Relaxed structures: Zr3TiS8

In Zr3TiS8 at 1 GPa, every S atom was replaced by Se or Te. Each began in the structure of Zr3TiS8, and the atoms and the lattice relaxed at 1 GPa within its symmetry.

Zr3TiS8 (R-3m), at 1 GPa, relaxed in r2SCAN+D3(BJ) (VASP):
{"group": "R-3m", "cell": {"a": 7.194, "c": 17.452}, "sites": [["S", "6c", 0, 0, 0.2504], ["S", "18h", 0.0132, 0.5066, 0.2481], ["Ti", "3b", 0, 0, 0.5], ["Zr", "9d", 0, 0.5, 0.5]]}

Zr3TiSe8 (R-3m), at 1 GPa, relaxed in r2SCAN+D3(BJ) (VASP):
{"group": "R-3m", "cell": {"a": 7.428, "c": 18.521}, "sites": [["Se", "6c", 0, 0, 0.2476], ["Se", "18h", 0.0121, 0.506, 0.75], ["Ti", "3a", 0, 0, 0], ["Zr", "9e", 0, 0.5, 0]]}

Zr3TiSe8 (R-3m), at 1 GPa, relaxed in rev-vdW-DF2 (VASP):
{"group": "R-3m", "cell": {"a": 7.375, "c": 18.553}, "sites": [["Se", "6c", 0, 0, 0.2542], ["Se", "18h", 0.012, 0.506, 0.2516], ["Ti", "3b", 0, 0, 0.5], ["Zr", "9d", 0, 0.5, 0.5]]}

Zr3TiTe8 (R-3m), at 1 GPa, relaxed in r2SCAN+D3(BJ) (VASP):
{"group": "R-3m", "cell": {"a": 7.802, "c": 20.417}, "sites": [["Te", "6c", 0, 0, 0.2549], ["Te", "18h", 0.0103, 0.5052, 0.2524], ["Ti", "3b", 0, 0, 0.5], ["Zr", "9d", 0, 0.5, 0.5]]}

Zr3TiTe8 (R-3m), at 1 GPa, relaxed in rev-vdW-DF2 (VASP):
{"group": "R-3m", "cell": {"a": 7.687, "c": 20.513}, "sites": [["Te", "6c", 0, 0, 0.2568], ["Te", "18h", 0.0101, 0.5051, 0.2543], ["Ti", "3b", 0, 0, 0.5], ["Zr", "9d", 0, 0.5, 0.5]]}
